Relaxed structures: FeCoNi

One point defect at a time was put into FeCoNi: Fe vacancy; B interstitial. The perfect cell has 27 atoms. Its lattice was held, and the atoms relaxed.

A neutral Fe vacancy in FeCoNi (Imm2), 27-atom cell, spin-polarized, relaxed in LDA:
{"group": "Imm2", "cell": {"a": 7.201, "b": 10.46, "c": 7.334}, "sites": [["Co", "2a", 0, 0, 0.6703], ["Co", "4c", 0.1683, 0.5, 0.1678], ["Co", "4d", 0, 0.3371, 0.6646], ["Co", "8e", 0.1644, 0.1671, 0.1668], ["Fe", "4c", 0.181, 0.5, 0.5015], ["Fe", "4d", 0, 0.335, 0.9996], ["Fe", "8e", 0.1662, 0.1674, 0.5011], ["Ni", "2a", 0, 0, 0.3291], ["Ni", "4c", 0.1685, 0.5, 0.8326], ["Ni", "4d", 0, 0.3372, 0.3338], ["Ni", "8e", 0.1656, 0.1686, 0.8322]]}

A neutral B interstitial in FeCoNi (Imm2), 27-atom cell, spin-polarized, relaxed in LDA:
{"group": "Imm2", "cell": {"a": 7.201, "b": 10.46, "c": 7.334}, "sites": [["B", "2a", 0, 0, 0.6613], ["Co", "2b", 0, 0.5, 0.0062], ["Co", "4c", 0.1803, 0, 0.4837], ["Co", "4d", 0, 0.1665, 0.0016], ["Co", "8e", 0.1677, 0.3333, 0.4991], ["Fe", "2b", 0, 0.5, 0.3333], ["Fe", "4c", 0.1797, 0, 0.8489], ["Fe", "4d", 0, 0.1669, 0.33], ["Fe", "8e", 0.1671, 0.3335, 0.8359], ["Ni", "2b", 0, 0.5, 0.6669], ["Ni", "4c", 0.1663, 0, 0.1656], ["Ni", "4d", 0, 0.1784, 0.6659], ["Ni", "8e", 0.1652, 0.3327, 0.1666]]}
